Relaxed structures: Ba2LaCu3O7

Biaxial strain was applied to Ba2LaCu3O7 in the (001) plane. Positive strain is tensile. Indices refer to the conventional cell of the ordered crystal (Pmmm). The atoms and the rest of the lattice relaxed, so that the only stress is the imposed one.

Ba2LaCu3O7 (Pmmm), +1% biaxial strain in the (001) plane, relaxed in PBEsol (VASP):
{"group": "Pmmm", "cell": {"a": 3.908, "b": 3.955, "c": 11.571}, "sites": [["Ba", "2q", 0, 0, 0.1795], ["Cu", "1f", 0.5, 0.5, 0], ["Cu", "2t", 0.5, 0.5, 0.343], ["La", "1c", 0, 0, 0.5], ["O", "1b", 0.5, 0, 0], ["O", "2r", 0, 0.5, 0.3662], ["O", "2s", 0.5, 0, 0.3665], ["O", "2t", 0.5, 0.5, 0.1597]]}

Ba2LaCu3O7 (Pmmm), +2% biaxial strain in the (001) plane, relaxed in PBEsol (VASP):
{"group": "Pmmm", "cell": {"a": 3.947, "b": 3.994, "c": 11.481}, "sites": [["Ba", "2q", 0, 0, 0.1798], ["Cu", "1f", 0.5, 0.5, 0], ["Cu", "2t", 0.5, 0.5, 0.3432], ["La", "1c", 0, 0, 0.5], ["O", "1b", 0.5, 0, 0], ["O", "2r", 0, 0.5, 0.3659], ["O", "2s", 0.5, 0, 0.3665], ["O", "2t", 0.5, 0.5, 0.1606]]}

Ba2LaCu3O7 (Pmmm), +3% biaxial strain in the (001) plane, relaxed in PBEsol (VASP):
{"group": "Pmmm", "cell": {"a": 3.986, "b": 4.033, "c": 11.395}, "sites": [["Ba", "2q", 0, 0, 0.18], ["Cu", "1f", 0.5, 0.5, 0], ["Cu", "2t", 0.5, 0.5, 0.3434], ["La", "1c", 0, 0, 0.5], ["O", "1b", 0.5, 0, 0], ["O", "2r", 0, 0.5, 0.3656], ["O", "2s", 0.5, 0, 0.3665], ["O", "2t", 0.5, 0.5, 0.1615]]}

Ba2LaCu3O7 (Pmmm), +3% biaxial strain in the (001) plane, other dimensions held, relaxed in PBEsol (VASP):
{"group": "Pmmm", "cell": {"a": 3.986, "b": 4.033, "c": 11.669}, "sites": [["Ba", "2q", 0, 0, 0.1803], ["Cu", "1f", 0.5, 0.5, 0], ["Cu", "2t", 0.5, 0.5, 0.3429], ["La", "1c", 0, 0, 0.5], ["O", "1b", 0.5, 0, 0], ["O", "2r", 0, 0.5, 0.3669], ["O", "2s", 0.5, 0, 0.3674], ["O", "2t", 0.5, 0.5, 0.159]]}
